Relaxed structures: Fe2O3

Films of Fe2O3 with (0001) faces were cut to different thicknesses. Each has the bulk's composition, and bare surfaces. The in-plane lattice was held at the bulk's, and all atoms relaxed.

The (0001) surface of Fe2O3 (R-3c), 4.4 Å film, spin-polarized, relaxed in PBEsol (VASP) (doubtful):
10
Lattice="4.7111 0 0 -2.3556 4.08 0 0 0 17.0816" pbc="T T F"
Fe 0 2.72 6.936
O 1.508 0.109 7.422
O 3.863 1.251 7.422
O 1.696 2.72 7.422
Fe 0 0 8.541
Fe 2.356 1.36 8.541
O 3.204 0.109 9.66
O 0.848 1.251 9.66
O 3.015 2.72 9.66
Fe 0 2.72 10.146
